Monoclinic Hg3SnPb2As3Sb3 from first principles

This crystal was modelled from CdSnAsSb (R3m) by replacing 66.7% of the Sn by Pb in an ordered pattern, then replacing Cd by Hg.

The geometry is from r2SCAN (500 eV cutoff) under symmetry constraints. Values from the hybrid HSE06 and PBEsol follow a separate relaxation.

Computing times, on virtual CPUs of a shared AMD EPYC server
Method | k-points | One run
r2SCAN | 4×5×5 | 3.2 min on 2 CPUs
PBEsol | 4×5×5 | 3.1 min on 1 CPU
r2SCAN+SOC | 4×5×5 | 5.1 min on 6 CPUs
HSE06 | 4×5×5 | 3.9 min on 12 CPUs
One run is the wall time to compute the 12-atom cell from scratch, at fixed geometry with those k-points, plus any analysis of its bands, orbitals and charges, which differs between methods.

HSE06 tends to make a metal's bands too wide and its moments too large, so a GGA is often nearer to measurement. The density of states is a broadened average over interpolated bands, and can be 20% or more from the value at the Fermi level itself.

The crystal is monoclinic (Cm). Its primitive cell in fractional coordinates:
a, b, c = 7.845, 7.838, 7.838 Å; α, β, γ = 59.85°, 80.35°, 99.65°
As 0.9523 0.9837 0.682
As 0.9523 0.318 0.0163
As 0.9347 0.6462 0.3538
Hg 0.9921 0.9989 0.0011
Hg 0.9921 0.3332 0.3356
Hg 0.9921 0.6644 0.6668
Pb 0.5849 0.861 0.8051
Pb 0.5849 0.1949 0.139
Sn 0.5804 0.5263 0.4737
Sb 0.407 0.1409 0.8591
Sb 0.4063 0.4677 0.2067
Sb 0.4063 0.7933 0.5323

Property | Method and value
Formation energy (eV/atom) | r2SCAN gives 0.054, HSE06 gives 0.046, PBEsol gives 0.115
Volume per atom (Å³) | r2SCAN gives 32.71, HSE06 gives 32.60, PBEsol gives 31.88
Bulk modulus (GPa) | r2SCAN gives 41, PBEsol gives 43
Density of states within 0.4 eV of E_F (states/eV per atom) | r2SCAN gives 0.16, HSE06 gives 0.11, PBEsol gives 0.19
Shear modulus (GPa) | r2SCAN gives 14, PBEsol gives 13
Debye temperature from elasticity (K) | r2SCAN gives 147, PBEsol gives 140

It has no band gap in r2SCAN. It has none in HSE06 either.

At 0 K, PBEsol finds no imaginary vibration at the zone centre. In r2SCAN it is unstable against its elements.